Relaxed structures: Sr4PbS5

In Sr4PbS5, one S atom in 25 (next to 6 Sr) was replaced by O or Sb. All runs used one cell of 50 atoms, in which the atoms and the lattice relaxed.

O substituting for S (next to 6 Sr) in Sr4PbS5 (I4/mmm), 1 in 25, relaxed in r2SCAN:
{"group": "I4", "cell": {"a": 9.483, "c": 30.014}, "sites": [["O", "2a", 0, 0, 0.9019], ["Pb", "2a", 0, 0, 0.1991], ["Pb", "8c", 0.0994, 0.7014, 0.7001], ["S", "2a", 0, 0, 0.0981], ["S", "2a", 0, 0, 0.2997], ["S", "2a", 0, 0, 0.5005], ["S", "2a", 0, 0, 0.7022], ["S", "8c", 0.0988, 0.6974, 0.3998], ["S", "8c", 0.0991, 0.7, 0.6], ["S", "8c", 0.0998, 0.6998, 0.2], ["S", "8c", 0.0999, 0.7027, 0.801], ["S", "8c", 0.1, 0.7022, 0.9994], ["Sr", "2a", 0, 0, 0.4001], ["Sr", "2a", 0, 0, 0.6017], ["Sr", "2a", 0, 0, 0.8047], ["Sr", "2a", 0, 0, 0.9923], ["Sr", "8c", 0.0947, 0.7174, 0.9002], ["Sr", "8c", 0.098, 0.6996, 0.2995], ["Sr", "8c", 0.0981, 0.6997, 0.4995], ["Sr", "8c", 0.0995, 0.7018, 0.1005]]}

O substituting for S (next to 6 Sr) in Sr4PbS5 (I4/mmm), 1 in 25, relaxed in PBEsol:
{"group": "I4", "cell": {"a": 9.369, "c": 29.657}, "sites": [["O", "2a", 0, 0, 0.902], ["Pb", "2a", 0, 0, 0.199], ["Pb", "8c", 0.0996, 0.7013, 0.7001], ["S", "2a", 0, 0, 0.0978], ["S", "2a", 0, 0, 0.2998], ["S", "2a", 0, 0, 0.5005], ["S", "2a", 0, 0, 0.7025], ["S", "8c", 0.0981, 0.6972, 0.3998], ["S", "8c", 0.0992, 0.7, 0.6], ["S", "8c", 0.0997, 0.6998, 0.2], ["S", "8c", 0.1, 0.7026, 0.801], ["S", "8c", 0.1001, 0.7021, 0.9994], ["Sr", "2a", 0, 0, 0.4001], ["Sr", "2a", 0, 0, 0.6019], ["Sr", "2a", 0, 0, 0.8047], ["Sr", "2a", 0, 0, 0.9922], ["Sr", "8c", 0.095, 0.7174, 0.9002], ["Sr", "8c", 0.098, 0.6995, 0.2995], ["Sr", "8c", 0.098, 0.6997, 0.4995], ["Sr", "8c", 0.0996, 0.7017, 0.1005]]}

O substituting for S (next to 6 Sr) in Sr4PbS5 (I4/mmm), 1 in 25, relaxed in r2SCAN+rVV10:
{"group": "I4", "cell": {"a": 9.439, "c": 29.871}, "sites": [["O", "2a", 0, 0, 0.9012], ["Pb", "2a", 0, 0, 0.1991], ["Pb", "8c", 0.0995, 0.7015, 0.7002], ["S", "2a", 0, 0, 0.0978], ["S", "2a", 0, 0, 0.2996], ["S", "2a", 0, 0, 0.5005], ["S", "2a", 0, 0, 0.7025], ["S", "8c", 0.0982, 0.6973, 0.3998], ["S", "8c", 0.0991, 0.7, 0.6], ["S", "8c", 0.0997, 0.6999, 0.2], ["S", "8c", 0.1, 0.7026, 0.8009], ["S", "8c", 0.1, 0.7022, 0.9994], ["Sr", "2a", 0, 0, 0.4], ["Sr", "2a", 0, 0, 0.6019], ["Sr", "2a", 0, 0, 0.8053], ["Sr", "2a", 0, 0, 0.9925], ["Sr", "8c", 0.095, 0.7175, 0.9001], ["Sr", "8c", 0.098, 0.6997, 0.4995], ["Sr", "8c", 0.098, 0.6995, 0.2994], ["Sr", "8c", 0.0996, 0.7017, 0.1005]]}

Sb substituting for S (next to 6 Sr) in Sr4PbS5 (I4/mmm), 1 in 25, spin-polarized, relaxed in r2SCAN:
{"group": "I4", "cell": {"a": 9.576, "c": 30.356}, "sites": [["Pb", "2a", 0, 0, 0.2004], ["Pb", "8c", 0.1007, 0.6983, 0.6998], ["S", "2a", 0, 0, 0.1025], ["S", "2a", 0, 0, 0.3007], ["S", "2a", 0, 0, 0.4998], ["S", "2a", 0, 0, 0.6973], ["S", "8c", 0.1001, 0.6972, 0.7989], ["S", "8c", 0.1003, 0.6972, 0.0011], ["S", "8c", 0.1003, 0.7001, 0.1999], ["S", "8c", 0.101, 0.7, 0.6001], ["S", "8c", 0.1037, 0.7018, 0.3998], ["Sb", "2a", 0, 0, 0.8993], ["Sr", "2a", 0, 0, 0.0052], ["Sr", "2a", 0, 0, 0.4002], ["Sr", "2a", 0, 0, 0.6], ["Sr", "2a", 0, 0, 0.7934], ["Sr", "8c", 0.1005, 0.6983, 0.1014], ["Sr", "8c", 0.1023, 0.7004, 0.2985], ["Sr", "8c", 0.1025, 0.7, 0.5005], ["Sr", "8c", 0.1046, 0.6855, 0.9002]]}

Sb substituting for S (next to 6 Sr) in Sr4PbS5 (I4/mmm), 1 in 25, spin-polarized, relaxed in PBEsol:
{"group": "I4", "cell": {"a": 9.459, "c": 29.963}, "sites": [["Pb", "2a", 0, 0, 0.2008], ["Pb", "8c", 0.1006, 0.6983, 0.6998], ["S", "2a", 0, 0, 0.1022], ["S", "2a", 0, 0, 0.3006], ["S", "2a", 0, 0, 0.4997], ["S", "2a", 0, 0, 0.6973], ["S", "8c", 0.0999, 0.6978, 0.7991], ["S", "8c", 0.1001, 0.6976, 0.0011], ["S", "8c", 0.1004, 0.7001, 0.2], ["S", "8c", 0.1009, 0.7, 0.6], ["S", "8c", 0.1037, 0.7019, 0.3998], ["Sb", "2a", 0, 0, 0.8994], ["Sr", "2a", 0, 0, 0.0051], ["Sr", "2a", 0, 0, 0.4002], ["Sr", "2a", 0, 0, 0.5998], ["Sr", "2a", 0, 0, 0.7933], ["Sr", "8c", 0.1004, 0.6984, 0.1014], ["Sr", "8c", 0.1023, 0.7002, 0.2987], ["Sr", "8c", 0.1025, 0.7, 0.5003], ["Sr", "8c", 0.1045, 0.6854, 0.9002]]}

Sb substituting for S (next to 6 Sr) in Sr4PbS5 (I4/mmm), 1 in 25, spin-polarized, relaxed in r2SCAN+rVV10:
{"group": "I4", "cell": {"a": 9.53, "c": 30.208}, "sites": [["Pb", "2a", 0, 0, 0.2005], ["Pb", "8c", 0.1006, 0.6984, 0.6998], ["S", "2a", 0, 0, 0.1026], ["S", "2a", 0, 0, 0.3007], ["S", "2a", 0, 0, 0.4997], ["S", "2a", 0, 0, 0.6971], ["S", "8c", 0.1001, 0.6972, 0.799], ["S", "8c", 0.1003, 0.6972, 0.0011], ["S", "8c", 0.1004, 0.7001, 0.2], ["S", "8c", 0.1009, 0.7, 0.6001], ["S", "8c", 0.1039, 0.7018, 0.3998], ["Sb", "2a", 0, 0, 0.8993], ["Sr", "2a", 0, 0, 0.0052], ["Sr", "2a", 0, 0, 0.4002], ["Sr", "2a", 0, 0, 0.5998], ["Sr", "2a", 0, 0, 0.7933], ["Sr", "8c", 0.1004, 0.6984, 0.1014], ["Sr", "8c", 0.1023, 0.7004, 0.2986], ["Sr", "8c", 0.1025, 0.7, 0.5005], ["Sr", "8c", 0.1044, 0.6854, 0.9002]]}
